Relaxed structures: Ru5GeSi4

In Ru5GeSi4, every Ru atom was replaced by Mo, Pd or W. Each began in the structure of Ru5GeSi4, and the atoms and the lattice relaxed within its symmetry.

Mo5GeSi4 (P4/mmm), unstable to distortion according to a learned potential, relaxed in PBEsol:
{"group": "P4/mmm", "cell": {"a": 3.044, "c": 15.095}, "sites": [["Ge", "1d", 0.5, 0.5, 0.5], ["Mo", "1a", 0, 0, 0], ["Mo", "2g", 0, 0, 0.198], ["Mo", "2g", 0, 0, 0.394], ["Si", "2h", 0.5, 0.5, 0.0988], ["Si", "2h", 0.5, 0.5, 0.2954]]}

Pd5GeSi4 (P4/mmm), relaxed in PBEsol:
{"group": "P4/mmm", "cell": {"a": 2.994, "c": 15.921}, "sites": [["Ge", "1d", 0.5, 0.5, 0.5], ["Pd", "1a", 0, 0, 0], ["Pd", "2g", 0, 0, 0.1906], ["Pd", "2g", 0, 0, 0.3762], ["Si", "2h", 0.5, 0.5, 0.0971], ["Si", "2h", 0.5, 0.5, 0.2925]]}

W5GeSi4 (P4/mmm), unstable to distortion according to a learned potential, relaxed in PBEsol:
{"group": "P4/mmm", "cell": {"a": 3.046, "c": 15.218}, "sites": [["Ge", "1d", 0.5, 0.5, 0.5], ["Si", "2h", 0.5, 0.5, 0.0989], ["Si", "2h", 0.5, 0.5, 0.296], ["W", "1a", 0, 0, 0], ["W", "2g", 0, 0, 0.1978], ["W", "2g", 0, 0, 0.3946]]}

Pd5GeSi4 (P4/mmm), held on the lattice of Ru5GeSi4, relaxed in r2SCAN:
{"group": "P4/mmm", "cell": {"a": 2.929, "c": 14.69}, "sites": [["Ge", "1d", 0.5, 0.5, 0.5], ["Pd", "1a", 0, 0, 0], ["Pd", "2g", 0, 0, 0.1959], ["Pd", "2g", 0, 0, 0.3878], ["Si", "2h", 0.5, 0.5, 0.0981], ["Si", "2h", 0.5, 0.5, 0.2946]]}

Pd5GeSi4 (P4/mmm), held on the lattice of Ru5GeSi4, relaxed in PBEsol:
{"group": "P4/mmm", "cell": {"a": 2.925, "c": 14.663}, "sites": [["Ge", "1d", 0.5, 0.5, 0.5], ["Pd", "1a", 0, 0, 0], ["Pd", "2g", 0, 0, 0.1964], ["Pd", "2g", 0, 0, 0.3888], ["Si", "2h", 0.5, 0.5, 0.0983], ["Si", "2h", 0.5, 0.5, 0.2954]]}
